Relaxed structures from a DFT study of B on N's site in Si3N4 (P63/m)

They can include metastable forms and reference structures, such as a clean host or a free molecule. Learned potentials proposed many of the starting structures, and made any amorphous part.

A periodic cell (BN47Si36, charge +1, atomic moments summing to 0.7 μB), relaxed in r2SCAN:
84
Lattice="3.8028 -6.5866 5.8122 -7.6055 0 5.8122 -3.8028 -6.5866 -5.8122" pbc="T T T"
N -2.792 -8.769 -2.17
N -6.188 -6.393 -2.18
N -2.427 -4.611 -2.084
N -1.072 -10.98 -0.753
Si -3.605 -9.276 -0.728
N -5.18 -8.561 -0.723
N -9.006 -6.798 -0.745
N -1.431 -6.781 -0.714
Si -6.192 -5.449 -0.727
Si -1.586 -5.057 -0.664
N -4.811 -4.419 -0.714
N -1.377 -1.981 -0.73
Si -0.404 -10.369 0.718
N -7.607 -8.777 0.727
N -2.781 -8.788 0.73
N -0.037 -8.709 0.731
Si -6.017 -8.109 0.726
Si -8.978 -7.73 0.731
Si -1.434 -7.694 0.74
N -6.195 -6.381 0.732
Si -4.004 -3.915 0.736
N -3.8 -2.203 0.717
Si -2.207 -1.532 0.725
N -2.42 -4.604 0.766
Si -2.449 -12.042 2.181
N -3.82 -10.991 2.161
N -1.065 -10.978 2.197
Si -3.609 -9.273 2.182
N -5.187 -8.566 2.179
N -9.008 -6.802 2.206
N -1.436 -6.777 2.195
Si -6.185 -5.449 2.193
Si 1.385 -5.432 2.175
Si -1.589 -5.052 2.205
N -4.807 -4.416 2.183
N 0.006 -4.392 2.189
Si -7.386 -2.675 2.186
Si 0.214 -2.673 2.181
N -1.374 -1.979 2.179
Si -9.131 -5.077 2.343
N -7.553 -4.393 2.253
N -6.249 -11.222 3.529
Si -7.821 -10.504 3.608
N -7.614 -8.789 3.65
N -2.798 -8.757 3.626
N -0.012 -8.789 3.622
Si -6.022 -8.123 3.634
Si 1.584 -8.128 3.631
Si -1.391 -7.745 3.63
N -6.176 -6.399 3.646
N 1.417 -6.4 3.618
N -2.43 -4.603 3.639
Si -4.012 -3.908 3.634
N -6.599 -2.158 3.633
N -3.804 -2.195 3.622
Si -2.208 -1.531 3.631
Si -5.187 -1.166 3.612
Si -0.203 -10.503 3.65
Si -9.001 -7.755 3.658
Si -5.343 -11.664 4.917
N -3.763 -10.978 5.017
Si -3.588 -9.258 5.079
N -5.208 -8.621 5.099
N -1.412 -6.802 5.081
Si 1.353 -5.46 5.072
Si -6.216 -5.43 5.087
Si -1.606 -5.079 5.07
N -7.598 -4.392 5.11
N -4.832 -4.394 5.076
N -0.014 -4.407 5.085
Si -7.392 -2.67 5.092
B -6.185 -11.123 6.543
N -2.79 -8.775 6.536
Si -6.025 -8.093 6.539
Si -1.377 -7.757 6.526
N -6.172 -6.379 6.536
N 1.415 -6.391 6.534
N -2.448 -4.623 6.5
Si -4.025 -3.903 6.526
N -6.585 -2.156 6.542
Si -1.608 -5.088 7.922
N -5.204 -8.618 7.976
N -1.403 -6.806 7.969
N -4.835 -4.399 7.976

A periodic cell (BN47Si36, charge +3, atomic moments summing to 0.5 μB), relaxed in r2SCAN:
84
Lattice="3.8028 -6.5866 5.8122 -7.6055 0 5.8122 -3.8028 -6.5866 -5.8122" pbc="T T T"
N -2.786 -8.808 -2.175
Si -1.413 -7.778 -2.157
N -6.201 -6.41 -2.161
N -2.463 -4.607 -2.215
Si -3.6 -9.32 -0.752
N -1.074 -10.999 -0.706
N -5.138 -8.551 -0.702
N -9.05 -6.854 -0.72
N -1.489 -6.764 -0.745
Si -6.132 -5.492 -0.724
Si -1.617 -5.032 -0.729
N -4.812 -4.413 -0.738
N -1.398 -1.988 -0.73
Si -1 -10.083 0.727
N -2.593 -8.975 0.738
N -7.601 -8.807 0.74
N -0.041 -8.707 0.721
Si -6.015 -8.142 0.729
Si -8.998 -7.815 0.727
Si -1.37 -7.596 0.736
N -6.201 -6.403 0.73
N -2.432 -4.589 0.724
B -8.281 -4.295 0.723
Si -4.013 -3.9 0.725
N -3.813 -2.199 0.727
Si -2.217 -1.543 0.734
N -7.609 -4.393 2.072
Si -2.462 -12.081 2.196
Si -5.423 -11.679 2.183
N -1.081 -10.995 2.165
Si -3.603 -9.309 2.223
N -5.149 -8.55 2.173
N -9.069 -6.85 2.177
N -1.488 -6.755 2.2
Si -6.139 -5.482 2.18
Si 1.365 -5.437 2.185
Si -1.612 -5.024 2.195
N -4.815 -4.413 2.182
N -0.012 -4.4 2.179
Si 0.2 -2.695 2.175
N -1.377 -1.983 2.186
N -3.827 -11.011 2.257
Si -9.218 -5.185 2.256
Si -0.245 -10.475 3.6
N -7.618 -8.786 3.647
N -2.787 -8.776 3.64
N -0.031 -8.775 3.606
Si -6.028 -8.105 3.621
Si 1.563 -8.11 3.642
Si -1.399 -7.723 3.641
N -6.23 -6.383 3.625
N 1.381 -6.397 3.63
N -6.601 -2.191 3.631
Si -2.2 -1.556 3.642
Si -5.188 -1.201 3.613
N -6.26 -11.215 3.663
Si -7.852 -10.5 3.656
N -2.431 -4.591 3.653
Si -4.019 -3.921 3.655
N -3.8 -2.208 3.654
Si -5.411 -11.779 5.011
N -7.628 -4.397 5.015
Si -3.606 -9.162 5.092
N -5.2 -8.536 5.076
N -1.433 -6.795 5.091
Si 1.336 -5.491 5.083
Si -6.24 -5.43 5.085
Si -1.62 -5.078 5.099
N -4.835 -4.427 5.096
N -0.02 -4.424 5.118
Si -7.42 -2.683 5.082
N -3.797 -10.982 5.189
N -2.789 -8.746 6.545
Si -6.03 -8.094 6.537
Si -1.369 -7.735 6.54
N -6.244 -6.379 6.535
N 1.374 -6.409 6.548
N -6.6 -2.213 6.532
N -2.438 -4.622 6.558
Si -4.029 -3.942 6.555
Si -3.616 -9.162 7.997
N -5.21 -8.544 7.995
N -1.419 -6.806 8.005
N -4.83 -4.43 8.012

A periodic cell (BN95Si72, charge -2), relaxed in r2SCAN:
168
Lattice="0 13.1731 0 11.4083 6.5866 0 -3.8028 6.5866 -11.6244" pbc="T T T"
N -2.413 8.405 -10.896
N 1.068 10.949 -10.898
N 3.801 10.979 -10.896
Si -2.175 11.701 -10.895
Si 5.387 11.655 -10.899
Si 2.422 12.015 -10.899
N 5.142 13.36 -10.898
N -2.271 13.472 -10.897
N 1.355 15.131 -10.896
Si 7.415 15.793 -10.895
Si -0.221 15.854 -10.895
N -2.79 17.607 -10.896
N -0.002 17.565 -10.896
N 4.677 17.648 -10.897
B 7.603 17.566 -10.887
Si 1.59 18.232 -10.895
Si -1.375 18.611 -10.895
Si 6.163 18.615 -10.895
N 1.428 19.958 -10.896
N 5.193 21.8 -10.898
Si 3.593 22.44 -10.899
N -1.372 6.36 -9.423
Si -1.579 8.086 -9.448
N 2.798 8.749 -9.442
N 0.015 8.773 -9.438
Si 0.243 10.493 -9.437
N 6.233 11.225 -9.442
N -1.257 11.286 -9.42
N 2.37 12.962 -9.442
Si 5.159 14.303 -9.437
Si -2.412 14.353 -9.448
Si 2.197 14.688 -9.442
N 6.596 15.205 -9.42
N -1.021 15.395 -9.423
N 3.784 15.36 -9.439
Si 3.985 17.084 -9.449
N 2.387 17.768 -9.423
N 6.063 19.618 -9.421
Si 1.391 20.909 -9.442
Si 6 21.314 -9.437
N 7.604 21.976 -9.438
Si 7.815 23.686 -9.442
Si -1.378 5.428 -7.974
N -2.414 8.563 -7.999
Si 3.589 9.268 -7.987
N 1.064 10.958 -7.971
N 3.801 10.979 -7.992
N 8.619 11.007 -7.983
Si -2.21 11.655 -8.029
Si 5.389 11.651 -7.987
Si 2.424 12.018 -7.987
N -2.408 13.391 -7.999
N 5.151 13.359 -7.971
N 1.367 15.137 -7.983
Si 7.392 15.846 -8.029
Si -0.211 15.855 -7.973
N -0.002 17.565 -7.956
N 4.816 17.568 -8
Si 1.583 18.239 -7.974
Si 6.221 18.608 -8.03
N 1.417 19.965 -7.983
N 5.187 21.793 -7.971
N 7.604 17.565 -7.907
N -1.413 6.384 -6.526
Si 1.379 7.742 -6.532
Si -1.595 8.111 -6.545
N 0 8.782 -6.532
N 2.786 8.755 -6.535
Si 0.209 10.501 -6.54
Si 7.815 10.499 -6.532
N -1.366 11.219 -6.548
N 6.234 11.212 -6.535
N 2.381 12.97 -6.535
Si 5.183 14.328 -6.54
Si 2.208 14.695 -6.532
N -1.022 15.347 -6.525
N 6.593 15.333 -6.548
N 3.799 15.368 -6.532
Si 4.016 17.085 -6.545
N 2.428 17.791 -6.526
N 6.176 19.556 -6.548
Si 8.982 20.913 -6.544
Si 6.01 21.28 -6.541
N 7.603 21.959 -6.532
N -0.002 4.392 -5.091
Si 1.593 5.064 -5.068
Si -1.381 5.437 -5.068
N 1.405 6.792 -5.08
N 5.177 8.561 -5.083
Si 3.592 9.26 -5.087
N 1.019 10.995 -5.082
N 3.801 10.979 -5.094
N 8.624 10.998 -5.08
Si 5.394 11.657 -5.087
Si 2.417 12.019 -5.086
N 5.207 13.38 -5.082
N 1.373 15.147 -5.08
N 8.982 15.151 -5.091
Si -0.217 15.849 -5.067
Si 7.394 15.848 -5.099
N 4.823 17.579 -5.092
N 7.603 17.566 -5.067
Si 9.195 18.242 -5.099
Si 6.221 18.606 -5.099
N 9.006 19.967 -5.091
N -1.015 2.161 -3.619
N 2.437 4.63 -3.619
N 6.183 6.381 -3.641
Si 1.375 7.739 -3.624
Si 6.013 8.104 -3.634
N -0.002 8.785 -3.638
N 2.78 8.762 -3.638
N 7.602 8.783 -3.638
Si 0.205 10.5 -3.634
Si 7.819 10.498 -3.624
N 6.231 11.204 -3.638
N 2.39 12.971 -3.638
N 9.98 12.972 -3.62
Si 5.184 14.332 -3.634
Si 2.208 14.7 -3.623
Si 9.811 14.697 -3.633
N 6.591 15.341 -3.641
N 3.802 15.368 -3.638
Si 4.015 17.087 -3.633
N 10.036 17.8 -3.641
Si 8.984 20.912 -3.633
N -0.002 4.393 -2.252
Si 6.227 5.431 -2.189
N 1.397 6.804 -2.17
N 5.17 8.55 -2.184
Si 3.593 9.268 -2.19
N 1.013 11.008 -2.184
N 3.801 10.979 -2.216
N 8.618 10.984 -2.171
Si 5.386 11.654 -2.19
Si 2.423 12.014 -2.19
N 5.22 13.379 -2.184
N 1.388 15.149 -2.17
N 8.989 15.206 -2.2
Si 7.392 15.855 -2.188
N 4.866 17.545 -2.2
N 7.603 17.565 -2.175
Si 9.191 18.238 -2.188
N 8.955 19.946 -2.2
Si -0.215 2.673 -2.138
Si 1.594 5.068 -2.139
Si 10.024 12.023 -2.139
Si 4.046 3.907 -0.734
N 2.543 4.697 -0.746
N 6.173 6.375 -0.731
Si 8.962 7.716 -0.734
Si 1.391 7.767 -0.72
Si 6 8.101 -0.726
N 10.398 8.622 -0.746
N -0.002 8.803 -0.732
N 2.781 8.81 -0.743
N 7.587 8.774 -0.732
Si 0.208 10.513 -0.726
Si 7.787 10.498 -0.72
N 6.189 11.18 -0.743
N 2.432 12.946 -0.743
N 9.869 13.03 -0.747
Si 5.194 14.323 -0.726
Si 2.224 14.672 -0.72
Si 9.803 14.727 -0.735
N 6.601 15.336 -0.73
N 3.818 15.36 -0.732
N 10.036 17.812 -0.73

A periodic cell (BN95Si72), relaxed in r2SCAN:
168
Lattice="0 13.1731 0 11.4083 6.5866 0 -3.8028 6.5866 -11.6244" pbc="T T T"
B 7.606 17.564 -11.551
Si -2.126 11.725 -10.956
Si 7.415 15.738 -10.956
Si 6.12 18.643 -10.956
N -2.405 8.432 -10.882
N 1.068 10.961 -10.884
N 3.803 10.978 -10.897
Si 5.391 11.644 -10.891
Si 2.432 12.02 -10.891
N 5.156 13.355 -10.884
N -2.295 13.461 -10.882
N 1.362 15.13 -10.89
Si -0.211 15.854 -10.885
N -2.789 17.602 -10.891
N 0 17.564 -10.884
N 4.702 17.628 -10.882
Si 1.587 18.237 -10.885
Si -1.375 18.602 -10.885
N 1.428 19.961 -10.89
N 5.185 21.791 -10.885
Si 3.586 22.443 -10.891
N -1.353 11.224 -9.466
N 6.595 15.32 -9.466
N 6.167 19.562 -9.466
N -1.377 6.353 -9.415
Si -1.572 8.072 -9.43
N 0.009 8.773 -9.436
N 2.792 8.755 -9.437
Si 0.219 10.489 -9.449
N 6.234 11.213 -9.437
N 2.383 12.965 -9.437
Si 5.172 14.326 -9.449
Si -2.401 14.362 -9.43
Si 2.202 14.686 -9.436
N -1.011 15.391 -9.414
N 3.791 15.366 -9.436
Si 3.974 17.085 -9.43
N 2.388 17.776 -9.415
Si 1.392 20.91 -9.436
Si 6.018 21.291 -9.45
N 7.61 21.967 -9.436
Si 7.815 23.682 -9.436
N 7.606 17.564 -8.102
Si -1.379 5.42 -7.961
N -2.423 8.54 -7.989
Si 3.599 9.26 -7.988
N 1.019 10.99 -7.989
N 3.803 10.978 -7.988
N 8.62 11.002 -7.978
Si -2.205 11.664 -8.024
Si 5.393 11.66 -7.988
Si 2.417 12.013 -7.988
N -2.381 13.391 -7.989
N 5.206 13.383 -7.989
N 1.373 15.137 -7.977
Si 7.402 15.838 -8.025
Si -0.201 15.855 -7.961
N 4.806 17.589 -7.989
Si 1.582 18.245 -7.962
Si 6.213 18.604 -8.024
N 1.417 19.967 -7.977
N 5.185 21.734 -7.989
N 0 17.564 -7.928
N -1.386 11.202 -6.557
N 6.592 15.359 -6.557
N 6.203 19.545 -6.557
N -1.402 6.373 -6.508
Si 1.385 7.746 -6.529
Si -1.591 8.098 -6.532
N -0.002 8.779 -6.53
N 2.788 8.763 -6.534
Si 0.202 10.497 -6.542
Si 7.811 10.499 -6.529
N 6.229 11.206 -6.535
N 2.392 12.964 -6.534
Si 5.188 14.336 -6.542
Si 2.213 14.688 -6.529
N -1.014 15.359 -6.508
N 3.802 15.372 -6.53
Si 4.006 17.089 -6.532
N 2.418 17.788 -6.508
Si 8.994 20.919 -6.532
Si 6.019 21.273 -6.542
N 7.61 21.955 -6.53
Si 1.593 5.075 -5.053
Si -1.388 5.428 -5.053
N 1.41 6.795 -5.072
N 5.179 8.551 -5.089
Si 3.596 9.26 -5.084
N 1.013 10.999 -5.089
N 3.803 10.978 -5.083
N 8.622 10.996 -5.073
Si 5.394 11.657 -5.084
Si 2.419 12.016 -5.083
N 5.217 13.383 -5.089
N 1.378 15.142 -5.072
N 8.981 15.129 -5.08
Si -0.203 15.843 -5.052
Si 7.401 15.845 -5.099
N 4.809 17.591 -5.08
N 7.606 17.564 -5.11
Si 9.198 18.246 -5.099
Si 6.219 18.602 -5.099
N 9.027 19.973 -5.08
N 0.001 4.391 -4.97
N -1.012 2.192 -3.592
N 2.411 4.614 -3.592
N 6.195 6.381 -3.647
Si 1.381 7.747 -3.622
Si 6.013 8.103 -3.635
N 0.001 8.783 -3.631
N 2.785 8.762 -3.63
N 7.604 8.783 -3.631
Si 0.208 10.502 -3.635
Si 7.812 10.496 -3.622
N 6.232 11.204 -3.631
N 2.393 12.968 -3.63
N 10.01 12.954 -3.592
Si 5.188 14.329 -3.635
Si 2.216 14.69 -3.622
Si 9.819 14.698 -3.622
N 6.588 15.348 -3.647
N 3.803 15.367 -3.631
Si 4.017 17.081 -3.623
N 10.034 17.791 -3.647
Si 8.981 20.914 -3.622
Si 6.239 5.435 -2.193
N 1.387 6.808 -2.157
N 5.171 8.547 -2.183
Si 3.596 9.267 -2.182
N 1.014 11.009 -2.183
N 3.803 10.978 -2.195
N 8.622 10.97 -2.157
Si 5.388 11.653 -2.182
Si 2.425 12.013 -2.182
N 5.225 13.378 -2.183
N 1.401 15.155 -2.157
N 8.985 15.212 -2.201
Si 7.385 15.859 -2.193
N 4.879 17.545 -2.201
N 7.606 17.564 -2.186
Si 9.193 18.225 -2.193
N 8.953 19.935 -2.201
Si -0.211 2.601 -2.111
Si 1.657 5.103 -2.111
Si 9.964 12.056 -2.111
N 0 4.391 -1.712
Si 4.095 3.895 -0.731
N 2.609 4.726 -0.749
N 6.181 6.37 -0.729
Si 8.931 7.68 -0.731
Si 1.384 7.788 -0.709
Si 5.992 8.093 -0.723
N 10.395 8.55 -0.748
N -0.006 8.811 -0.725
N 2.785 8.8 -0.728
N 7.584 8.763 -0.725
Si 0.21 10.525 -0.724
Si 7.775 10.478 -0.709
N 6.198 11.185 -0.728
N 2.426 12.948 -0.728
N 9.814 13.07 -0.749
Si 5.207 14.316 -0.723
Si 2.25 14.668 -0.709
Si 9.791 14.772 -0.731
N 6.604 15.341 -0.729
N 3.831 15.36 -0.725
N 10.032 17.808 -0.729

A periodic cell (BN95Si72, charge +2, atomic moments summing to 1.3 μB), relaxed in r2SCAN:
168
Lattice="0 13.1731 0 11.4083 6.5866 0 -3.8028 6.5866 -11.6244" pbc="T T T"
N -2.399 8.499 -10.892
N 1.054 10.977 -10.889
N 3.804 10.978 -10.901
Si 5.393 11.64 -10.894
Si -2.026 11.761 -10.929
Si 2.436 12.024 -10.894
N -2.355 13.432 -10.893
N 5.178 13.36 -10.888
N 1.364 15.134 -10.896
Si 7.398 15.636 -10.929
Si -0.21 15.854 -10.891
N -2.786 17.6 -10.896
N 0.001 17.565 -10.888
N 4.756 17.591 -10.893
Si 1.587 18.238 -10.891
Si -1.375 18.602 -10.891
Si 6.04 18.709 -10.929
N 1.425 19.96 -10.896
N 5.179 21.77 -10.889
Si 3.582 22.444 -10.894
N -1.36 11.209 -9.462
N 6.586 15.334 -9.462
N 6.184 19.563 -9.462
N -1.395 6.368 -9.43
Si -1.562 8.082 -9.418
N 0.011 8.774 -9.445
N 2.787 8.761 -9.443
Si 0.24 10.481 -9.443
N 6.232 11.206 -9.443
N 2.392 12.967 -9.443
Si 5.155 14.313 -9.443
Si -2.414 14.365 -9.419
Si 2.197 14.685 -9.441
N -1.013 15.368 -9.43
N 3.792 15.365 -9.445
Si 3.979 17.073 -9.418
N 2.41 17.784 -9.43
Si 1.396 20.906 -9.442
Si 6.016 21.313 -9.443
N 7.608 21.967 -9.446
Si 7.817 23.688 -9.442
N 7.607 17.565 -8.114
Si -1.381 5.424 -7.973
N -2.423 8.549 -7.991
Si 3.595 9.263 -7.99
N 1.017 10.997 -7.99
N 3.804 10.978 -7.994
Si -2.21 11.665 -8.006
Si 5.394 11.655 -7.99
Si 2.422 12.017 -7.99
N -2.387 13.387 -7.991
N 5.213 13.382 -7.99
N 1.374 15.14 -7.986
Si 7.406 15.842 -8.006
Si -0.202 15.851 -7.973
N 0.001 17.565 -7.953
N 4.813 17.585 -7.991
Si 1.586 18.245 -7.973
Si 6.215 18.599 -8.006
N 1.414 19.966 -7.986
N 5.181 21.729 -7.991
N 8.622 24.174 -7.986
N -1.386 11.2 -6.555
N 6.591 15.361 -6.556
N 6.206 19.545 -6.556
N -1.402 6.372 -6.519
Si 1.386 7.748 -6.538
Si -1.588 8.097 -6.531
N -0.002 8.78 -6.537
N 2.787 8.764 -6.54
Si 0.205 10.498 -6.54
Si 7.81 10.499 -6.538
N 6.229 11.204 -6.54
N 2.394 12.966 -6.54
Si 5.187 14.335 -6.54
Si 2.215 14.687 -6.538
N -1.013 15.36 -6.518
N 3.803 15.373 -6.537
Si 4.005 17.087 -6.531
N 2.418 17.789 -6.519
Si 8.994 20.922 -6.531
Si 6.019 21.275 -6.54
N 7.61 21.954 -6.537
Si 1.591 5.078 -5.069
Si -1.388 5.425 -5.068
N 1.409 6.796 -5.081
N 5.179 8.55 -5.09
Si 3.597 9.262 -5.089
N 1.013 11.001 -5.09
N 3.803 10.978 -5.085
N 8.623 10.995 -5.081
Si 5.393 11.657 -5.089
Si 2.421 12.016 -5.089
N 5.219 13.383 -5.09
N 1.38 15.143 -5.081
N 8.979 15.127 -5.082
Si -0.199 15.845 -5.068
Si 7.399 15.847 -5.095
N 4.81 17.595 -5.082
N 7.607 17.565 -5.114
Si 9.198 18.244 -5.095
Si 6.223 18.604 -5.095
N 9.031 19.972 -5.082
N 0.001 4.391 -4.974
N -1.014 2.195 -3.602
N 2.411 4.61 -3.603
N 6.202 6.382 -3.644
Si 1.384 7.756 -3.641
Si 6.011 8.103 -3.638
N 0.001 8.783 -3.63
N 2.787 8.763 -3.634
N 7.606 8.782 -3.63
Si 0.21 10.504 -3.638
Si 7.803 10.494 -3.641
N 6.23 11.204 -3.634
N 2.394 12.966 -3.634
N 10.015 12.955 -3.602
Si 5.19 14.327 -3.638
Si 2.223 14.684 -3.641
Si 9.82 14.704 -3.631
N 3.805 15.368 -3.63
N 6.585 15.353 -3.644
Si 4.022 17.078 -3.631
N 10.032 17.786 -3.644
Si 8.978 20.912 -3.631
Si 6.24 5.439 -2.192
N 1.389 6.809 -2.17
N 5.172 8.549 -2.185
Si 3.596 9.266 -2.186
N 1.016 11.008 -2.185
N 3.804 10.978 -2.184
N 8.621 10.971 -2.171
Si 5.39 11.654 -2.186
Si 2.425 12.014 -2.186
N 5.224 13.377 -2.185
N 1.401 15.154 -2.17
N 8.98 15.185 -2.195
Si 7.383 15.858 -2.192
N 4.858 17.565 -2.195
N 7.606 17.565 -2.187
Si 9.196 18.224 -2.192
N 8.981 19.945 -2.195
Si -0.202 2.575 -2.145
Si 1.676 5.123 -2.146
Si 9.938 12.062 -2.146
N 0.001 4.392 -1.717
Si 4.106 3.88 -0.731
N 2.566 4.686 -0.744
N 6.194 6.375 -0.73
Si 8.914 7.679 -0.731
Si 1.381 7.792 -0.733
Si 5.987 8.094 -0.728
N 10.382 8.609 -0.743
N -0.002 8.808 -0.725
N 2.787 8.781 -0.728
N 7.585 8.767 -0.725
Si 0.214 10.529 -0.728
Si 7.773 10.473 -0.733
N 6.215 11.196 -0.728
N 2.409 12.957 -0.728
N 9.871 13.052 -0.744
Si 5.21 14.311 -0.728
Si 2.256 14.669 -0.732
Si 9.8 14.788 -0.731
N 3.828 15.358 -0.725
N 6.595 15.35 -0.73
N 10.031 17.795 -0.73
B 0 4.392 -0.126

A periodic cell (BN95Si72, charge -1, atomic moments summing to 0.5 μB), relaxed in r2SCAN:
168
Lattice="0 13.1731 0 11.4083 6.5866 0 -3.8028 6.5866 -11.6244" pbc="T T T"
N -2.412 8.407 -10.897
N 1.056 10.965 -10.899
N 3.801 10.981 -10.899
Si -2.124 11.727 -10.896
Si 5.388 11.654 -10.9
Si 2.423 12.019 -10.9
N 5.159 13.365 -10.899
N -2.271 13.474 -10.897
N 1.359 15.133 -10.897
Si 7.409 15.739 -10.896
Si -0.215 15.857 -10.894
N -2.791 17.606 -10.897
N -0.002 17.567 -10.895
N 4.677 17.649 -10.898
B 7.603 17.567 -10.894
Si 1.585 18.238 -10.894
Si -1.377 18.607 -10.894
Si 6.117 18.65 -10.897
N 1.426 19.963 -10.897
N 5.187 21.785 -10.899
Si 3.59 22.442 -10.9
N -1.376 6.361 -9.425
Si -1.573 8.081 -9.444
N 0.015 8.774 -9.441
N 2.797 8.754 -9.443
Si 0.244 10.49 -9.439
N 6.23 11.224 -9.443
N -1.274 11.276 -9.423
N 2.374 12.963 -9.443
Si 5.155 14.306 -9.439
Si -2.41 14.363 -9.444
Si 2.194 14.687 -9.442
N 6.595 15.226 -9.422
N -1.018 15.394 -9.425
N 3.783 15.362 -9.441
Si 3.976 17.084 -9.445
N 2.388 17.773 -9.425
N 6.081 19.611 -9.423
Si 1.394 20.909 -9.441
Si 6.003 21.319 -9.439
N 7.604 21.978 -9.441
Si 7.814 23.691 -9.442
Si -1.379 5.428 -7.974
N -2.414 8.564 -8
Si 3.589 9.269 -7.986
N 1.053 10.969 -7.977
N 3.8 10.981 -7.992
N 8.619 11.008 -7.984
Si -2.201 11.665 -8.02
Si 5.389 11.653 -7.987
Si 2.424 12.02 -7.986
N -2.407 13.394 -8
N 5.165 13.366 -7.977
N 1.367 15.139 -7.983
Si 7.395 15.836 -8.02
Si -0.209 15.858 -7.974
N -0.002 17.567 -7.953
N 4.815 17.571 -8
N 7.603 17.567 -8.018
Si 1.581 18.243 -7.974
Si 6.209 18.613 -8.02
N 1.416 19.967 -7.983
N 5.184 21.781 -7.977
N 6.186 19.556 -6.55
N -1.411 6.385 -6.527
Si 1.381 7.743 -6.532
Si -1.593 8.111 -6.542
N 0 8.783 -6.534
N 2.785 8.759 -6.535
Si 0.208 10.5 -6.541
Si 7.815 10.504 -6.532
N -1.374 11.213 -6.55
N 6.233 11.212 -6.535
N 2.384 12.971 -6.535
Si 5.181 14.332 -6.541
Si 2.207 14.695 -6.532
N 6.59 15.346 -6.55
N -1.022 15.351 -6.526
N 3.798 15.37 -6.535
Si 4.012 17.087 -6.543
N 2.427 17.791 -6.527
Si 8.983 20.917 -6.542
Si 6.012 21.283 -6.541
N 7.604 21.961 -6.534
N -0.002 4.394 -5.063
Si 1.592 5.068 -5.071
Si -1.383 5.437 -5.071
N 1.407 6.793 -5.079
N 5.176 8.56 -5.087
Si 3.592 9.262 -5.086
N 1.016 11 -5.087
N 3.801 10.981 -5.093
N 8.624 11.001 -5.079
Si 5.393 11.659 -5.086
Si 2.417 12.021 -5.086
N 5.21 13.382 -5.087
N 1.372 15.148 -5.079
N 8.981 15.149 -5.09
Si -0.215 15.85 -5.071
Si 7.395 15.848 -5.099
N 4.82 17.583 -5.09
N 7.603 17.567 -5.099
Si 9.196 18.246 -5.098
Si 6.219 18.607 -5.099
N 9.009 19.97 -5.09
N -1.015 2.17 -3.619
N 2.431 4.628 -3.62
N 6.188 6.381 -3.643
Si 1.376 7.744 -3.627
Si 6.011 8.105 -3.637
N -0.002 8.788 -3.637
N 2.78 8.764 -3.636
N 7.6 8.784 -3.637
Si 0.205 10.504 -3.636
Si 7.816 10.499 -3.627
N 6.23 11.205 -3.637
N 2.391 12.972 -3.636
N 9.987 12.97 -3.62
Si 5.186 14.332 -3.636
Si 2.21 14.698 -3.627
Si 9.814 14.698 -3.634
N 6.59 15.348 -3.643
N 3.804 15.369 -3.637
Si 4.013 17.087 -3.634
N 10.032 17.799 -3.643
Si 8.983 20.917 -3.634
Si 1.601 5.078 -2.15
Si 6.227 5.432 -2.191
N 1.4 6.807 -2.17
N 5.17 8.551 -2.186
Si 3.595 9.271 -2.19
N 1.011 11.009 -2.186
N 3.801 10.981 -2.211
N 8.615 10.988 -2.17
Si 5.385 11.657 -2.19
Si 2.422 12.014 -2.19
Si 10.012 12.027 -2.15
N 5.22 13.382 -2.186
N 1.387 15.147 -2.17
N 8.986 15.193 -2.197
Si 7.392 15.856 -2.19
N 4.855 17.557 -2.197
N 7.603 17.567 -2.185
Si 9.191 18.239 -2.19
N 8.968 19.952 -2.197
Si -0.212 2.664 -2.15
N -0.002 4.394 -2.149
Si 4.046 3.904 -0.735
N 2.528 4.69 -0.747
N 6.178 6.376 -0.733
Si 8.958 7.72 -0.735
Si 1.393 7.778 -0.725
Si 5.997 8.101 -0.728
N 10.398 8.64 -0.747
N -0.002 8.805 -0.731
N 2.785 8.809 -0.74
N 7.585 8.775 -0.731
Si 0.208 10.518 -0.728
Si 7.778 10.497 -0.725
N 6.189 11.187 -0.74
N 2.427 12.946 -0.74
N 9.883 13.024 -0.747
Si 5.196 14.323 -0.727
Si 2.231 14.667 -0.725
Si 9.806 14.732 -0.735
N 6.599 15.341 -0.733
N 3.818 15.361 -0.731
N 10.033 17.81 -0.733
